Relaxed structures: Sc3CrN4

In Sc3CrN4, every Cr atom was replaced by Ti or V. Each began in the structure of Sc3CrN4, and the atoms and the lattice relaxed within its symmetry.

Sc3CrN4 (P2/c), spin-polarized, relaxed in r2SCAN (VASP):
{"group": "P2/c", "cell": {"a": 5.396, "b": 6.25, "c": 5.412, "beta": 109.42}, "sites": [["Cr", "2f", 0.5, 0.1226, 0.75], ["N", "4g", 0.2526, 0.3707, 0.5038], ["N", "4g", 0.2595, 0.1193, 0.9995], ["Sc", "2e", 0, 0.1229, 0.25], ["Sc", "2e", 0, 0.372, 0.75], ["Sc", "2f", 0.5, 0.3714, 0.25]]}

Sc3CrN4 (P2/c), spin-polarized, relaxed in PBEsol (VASP):
{"group": "P2/c", "cell": {"a": 5.335, "b": 6.182, "c": 5.349, "beta": 109.4}, "sites": [["Cr", "2f", 0.5, 0.1213, 0.75], ["N", "4g", 0.2539, 0.3696, 0.5045], ["N", "4g", 0.262, 0.1182, 0.9998], ["Sc", "2e", 0, 0.1231, 0.25], ["Sc", "2e", 0, 0.3716, 0.75], ["Sc", "2f", 0.5, 0.3716, 0.25]]}

Sc3TiN4 (P2/c), relaxed in PBEsol (VASP):
{"group": "P2/c", "cell": {"a": 5.387, "b": 6.214, "c": 5.376, "beta": 109.49}, "sites": [["N", "4g", 0.2553, 0.3677, 0.5068], ["N", "4g", 0.2615, 0.119, 0.9994], ["Sc", "2e", 0, 0.124, 0.25], ["Sc", "2e", 0, 0.3738, 0.75], ["Sc", "2f", 0.5, 0.3742, 0.25], ["Ti", "2f", 0.5, 0.1242, 0.75]]}

Sc3VN4 (P2/c), spin-polarized, relaxed in PBEsol (VASP):
{"group": "P2/c", "cell": {"a": 5.355, "b": 6.162, "c": 5.335, "beta": 109.66}, "sites": [["N", "4g", 0.2562, 0.3672, 0.5061], ["N", "4g", 0.2631, 0.1174, 0.0032], ["Sc", "2e", 0, 0.1242, 0.25], ["Sc", "2e", 0, 0.3707, 0.75], ["Sc", "2f", 0.5, 0.3747, 0.25], ["V", "2f", 0.5, 0.1152, 0.75]]}

Sc3TiN4 (P2/c), held on the lattice of Sc3CrN4, relaxed in r2SCAN (VASP):
{"group": "P2/c", "cell": {"a": 5.396, "b": 6.251, "c": 5.412, "beta": 109.42}, "sites": [["N", "4g", 0.2552, 0.3677, 0.5068], ["N", "4g", 0.2615, 0.119, 0.9994], ["Sc", "2e", 0, 0.1241, 0.25], ["Sc", "2e", 0, 0.3737, 0.75], ["Sc", "2f", 0.5, 0.3743, 0.25], ["Ti", "2f", 0.5, 0.124, 0.75]]}

Sc3TiN4 (P2/c), held on the lattice of Sc3CrN4, relaxed in PBEsol (VASP):
{"group": "P2/c", "cell": {"a": 5.335, "b": 6.182, "c": 5.349, "beta": 109.41}, "sites": [["N", "4g", 0.2553, 0.3677, 0.5068], ["N", "4g", 0.2614, 0.1191, 0.9994], ["Sc", "2e", 0, 0.124, 0.25], ["Sc", "2e", 0, 0.3738, 0.75], ["Sc", "2f", 0.5, 0.3743, 0.25], ["Ti", "2f", 0.5, 0.1243, 0.75]]}
